Relaxed structures: InAlGa2O6

A uniaxial stress strained InAlGa2O6 along [100]. Positive strain is tensile. Indices refer to the conventional cell of the ordered crystal (Cm). The atoms and the rest of the lattice relaxed, so that the only stress is the imposed one.

InAlGa2O6 (Cm), +1.2% uniaxial strain along [100], relaxed in r2SCAN:
{"group": "Cm", "cell": {"a": 11.575, "b": 3.051, "c": 6.337, "beta": 106.26}, "sites": [["Al", "2a", 0.1563, 0.5, 0.3214], ["Ga", "2a", 0.3448, 0, 0.6483], ["Ga", "2a", 0.3948, 0.5, 0.1843], ["In", "2a", 0.1293, 0, 0.8256], ["O", "2a", 0.0051, 0.5, 0.772], ["O", "2a", 0.1708, 0, 0.5301], ["O", "2a", 0.1739, 0, 0.1567], ["O", "2a", 0.3044, 0.5, 0.8829], ["O", "2a", 0.3322, 0.5, 0.4385], ["O", "2a", 0.4884, 0, 0.2402]]}

InAlGa2O6 (Cm), +1.2% uniaxial strain along [100], relaxed in PBEsol:
{"group": "Cm", "cell": {"a": 11.582, "b": 3.056, "c": 6.324, "beta": 106.02}, "sites": [["Al", "2a", 0.1568, 0.5, 0.3215], ["Ga", "2a", 0.3442, 0, 0.6514], ["Ga", "2a", 0.3941, 0.5, 0.1835], ["In", "2a", 0.1279, 0, 0.8249], ["O", "2a", 0.0049, 0.5, 0.775], ["O", "2a", 0.1695, 0, 0.5287], ["O", "2a", 0.177, 0, 0.1567], ["O", "2a", 0.3046, 0.5, 0.8799], ["O", "2a", 0.3324, 0.5, 0.44], ["O", "2a", 0.4885, 0, 0.2383]]}

InAlGa2O6 (Cm), +2.4% uniaxial strain along [100], relaxed in r2SCAN:
{"group": "Cm", "cell": {"a": 11.712, "b": 3.047, "c": 6.276, "beta": 106.14}, "sites": [["Al", "2a", 0.1571, 0.5, 0.3211], ["Ga", "2a", 0.3436, 0, 0.6558], ["Ga", "2a", 0.397, 0.5, 0.1878], ["In", "2a", 0.125, 0, 0.8218], ["O", "2a", 0.0036, 0.5, 0.767], ["O", "2a", 0.1713, 0, 0.5309], ["O", "2a", 0.1731, 0, 0.1541], ["O", "2a", 0.3085, 0.5, 0.882], ["O", "2a", 0.3308, 0.5, 0.4377], ["O", "2a", 0.4902, 0, 0.2419]]}

InAlGa2O6 (Cm), +2.4% uniaxial strain along [100], relaxed in PBEsol:
{"group": "Cm", "cell": {"a": 11.719, "b": 3.053, "c": 6.274, "beta": 106.02}, "sites": [["Al", "2a", 0.1573, 0.5, 0.321], ["Ga", "2a", 0.3434, 0, 0.6569], ["Ga", "2a", 0.3964, 0.5, 0.1869], ["In", "2a", 0.1245, 0, 0.8216], ["O", "2a", 0.0037, 0.5, 0.7697], ["O", "2a", 0.1704, 0, 0.5297], ["O", "2a", 0.1752, 0, 0.1544], ["O", "2a", 0.3079, 0.5, 0.8803], ["O", "2a", 0.331, 0.5, 0.4387], ["O", "2a", 0.4901, 0, 0.2407]]}

InAlGa2O6 (Cm), +3.6% uniaxial strain along [100], relaxed in r2SCAN (doubtful):
{"group": "Cm", "cell": {"a": 11.85, "b": 3.045, "c": 6.225, "beta": 106.05}, "sites": [["Al", "2a", 0.1579, 0.5, 0.3206], ["Ga", "2a", 0.3427, 0, 0.6616], ["Ga", "2a", 0.3993, 0.5, 0.1913], ["In", "2a", 0.1206, 0, 0.8181], ["O", "2a", 0.0018, 0.5, 0.7611], ["O", "2a", 0.1715, 0, 0.1515], ["O", "2a", 0.1723, 0, 0.5324], ["O", "2a", 0.3124, 0.5, 0.8827], ["O", "2a", 0.3294, 0.5, 0.4361], ["O", "2a", 0.492, 0, 0.2445]]}

InAlGa2O6 (Cm), +3.6% uniaxial strain along [100], relaxed in PBEsol:
{"group": "Cm", "cell": {"a": 11.857, "b": 3.052, "c": 6.221, "beta": 105.89}, "sites": [["Al", "2a", 0.1581, 0.5, 0.3207], ["Ga", "2a", 0.3425, 0, 0.6627], ["Ga", "2a", 0.3989, 0.5, 0.1905], ["In", "2a", 0.12, 0, 0.8181], ["O", "2a", 0.0019, 0.5, 0.763], ["O", "2a", 0.1715, 0, 0.5315], ["O", "2a", 0.1735, 0, 0.1519], ["O", "2a", 0.312, 0.5, 0.8813], ["O", "2a", 0.3295, 0.5, 0.437], ["O", "2a", 0.4921, 0, 0.2433]]}

InAlGa2O6 (Cm), +3.6% uniaxial strain along [100], other dimensions held, relaxed in r2SCAN:
{"group": "Cm", "cell": {"a": 11.85, "b": 3.057, "c": 6.408, "beta": 106.8}, "sites": [["Al", "2a", 0.1554, 0.5, 0.3202], ["Ga", "2a", 0.3462, 0, 0.6445], ["Ga", "2a", 0.397, 0.5, 0.1868], ["In", "2a", 0.1304, 0, 0.825], ["O", "2a", 0.0053, 0.5, 0.7645], ["O", "2a", 0.1667, 0, 0.1548], ["O", "2a", 0.1748, 0, 0.5339], ["O", "2a", 0.3048, 0.5, 0.8896], ["O", "2a", 0.3303, 0.5, 0.434], ["O", "2a", 0.4891, 0, 0.2467]]}

InAlGa2O6 (Cm), +3.6% uniaxial strain along [100], other dimensions held, relaxed in PBEsol:
{"group": "Cm", "cell": {"a": 11.857, "b": 3.061, "c": 6.392, "beta": 106.53}, "sites": [["Al", "2a", 0.1564, 0.5, 0.3206], ["Ga", "2a", 0.345, 0, 0.6516], ["Ga", "2a", 0.3966, 0.5, 0.1873], ["In", "2a", 0.1275, 0, 0.8232], ["O", "2a", 0.0048, 0.5, 0.766], ["O", "2a", 0.1701, 0, 0.1542], ["O", "2a", 0.173, 0, 0.5323], ["O", "2a", 0.307, 0.5, 0.8848], ["O", "2a", 0.3302, 0.5, 0.436], ["O", "2a", 0.4895, 0, 0.244]]}
